Crystal record: MgFeCr4O8 (Imm2)

The starting structure is Materials Project mp-1222043.

Method
VASP relaxed the atoms and the lattice in PBE+U, with PBE PAW potentials (O, Mg, Cr_pv, Fe_pv), a 520 eV cutoff, Gaussian smearing of 0.05 eV, U = 3.7 eV on Cr d, U = 5.3 eV on Fe d and 5×5×5 k-points along the computed cell's own vectors. r2SCAN was run once at that geometry, with no U, from the same starting spins. Its potential for Cr has the 3p shell in the core. The spins are collinear and spin–orbit coupling is left out, so no moment has an orbital part. An atom's moment is the part within a sphere round it, so the atoms' moments needn't add up to the cell's. In a test, such moments on V to Ni lay typically 0.2 to 0.4 μB from measured ordered moments. In a test, a search of spin orders like the one below ended with antiparallel spins for three in four known antiferromagnets, and with parallel ones for seven in eight ferromagnets.

Computing times, on virtual CPUs of a shared Intel Xeon server
Method | k-points | Work | Runs | Total CPU time
PBE+U (VASP) | 5×5×5 | 1 cell of 14 atoms, relaxed | 7 | 49 min
r2SCAN (VASP) | 5×5×5 | 1 cell of 14 atoms, fixed geometry | 1 | 20 min
A total includes any relaxation, mostly from another method's geometry, and further runs for band edges, spin states, other properties or references, whose cells and meshes can differ.

The relaxed crystal lies within 0.1 Å of the higher symmetry I-4m2. In a test of crystals so near a higher symmetry, about one in twenty had stopped over 1 meV per atom short of its minimum. The PBE+U formation energy is against the pure elements, each relaxed by the same method but with no U on Cr or Fe. It includes the fitted corrections of Wang et al. (2021) that the Materials Project uses: −0.687 eV for each O, −1.999 eV for each Cr and −2.256 eV for each Fe. In a test on known compounds, such values lay typically 0.05 eV per atom from measured enthalpies, and over 0.18 in one case of ten. It doesn't show whether the crystal is stable against other compounds.

Structure
The crystal is orthorhombic (Imm2). Its 14-atom cell in extended XYZ format, in Å:
14
Lattice="0.0033 4.2811 4.1944 4.2811 0.0033 4.1944 4.2844 4.2844 0" pbc="T T T"
O 7.395 7.395 7.271
O 5.458 5.458 7.271
O 5.461 7.392 5.309
O 7.392 5.461 5.309
O 3.337 3.337 3.218
O 5.231 5.231 3.218
O 5.236 3.333 5.164
O 3.333 5.236 5.164
Mg 4.284 4.284 0
Cr 5.358 5.358 5.244
Cr 3.211 3.211 5.244
Cr 3.211 5.358 3.144
Cr 5.358 3.211 3.144
Fe 2.142 2.142 2.119

Spin moments in μB, in the same order of atoms:
PBE+U: 0.01 0.01 −0.01 −0.01 0.03 0.03 0.01 0.01 0.00 2.95 2.95 −2.92 −2.92 3.71
r2SCAN: 0.00 0.00 0.00 0.00 0.05 0.05 0.04 0.04 0.00 2.89 2.89 −2.86 −2.86 3.58

Results
Property | Method and value
Net spin moment of the 14-atom cell | PBE+U gives 4.00 μB, r2SCAN gives 4.00 μB
Formation energy | PBE+U gives −2.403 eV/atom
Volume | PBE+U gives 10.98 Å³ per atom

In PBE+U the state given has antiparallel spins that don't cancel, and a gap at the computed k-points. Its spins started with sizes of 4 μB on Cr and 5 μB on Fe. The crystal was first relaxed from a start with parallel spins, and two other patterns of signs were then tried at that geometry. The lower lay 212 meV per atom of Cr or Fe below the first state, so it was relaxed in its turn and is the one given. The first had parallel spins, with a net moment of 16.00 μB for this cell. An order that wasn't tried may lie lower. The relaxation kept the symmetry of the atoms and their starting spins. Any distortions of under 0.02 Å were then averaged out. The crystal started in the space group F-43m and ended in Imm2. That change may belong to this one state at 0 K, and need not be seen in a sample.